Relaxed structures: Cd3Hg3S3TeSe2

In Cd3Hg3S3TeSe2, every Cd atom was replaced by Zn or Pb. Each began in the structure of Cd3Hg3S3TeSe2, and the atoms and the lattice relaxed within its symmetry.

Zn3Hg3S3TeSe2 (P31m), held on the lattice of Cd3Hg3S3TeSe2, relaxed in PBEsol (VASP):
{"group": "P31m", "cell": {"a": 7.416, "c": 6.995}, "sites": [["Hg", "1a", 0, 0, 0.5179], ["Hg", "2b", "1/3", "2/3", 0.5062], ["S", "3c", 0, 0.6618, 0.6445], ["Se", "2b", "1/3", "2/3", 0.1095], ["Te", "1a", 0, 0, 0.1108], ["Zn", "3c", 0, 0.6489, 0.9855]]}
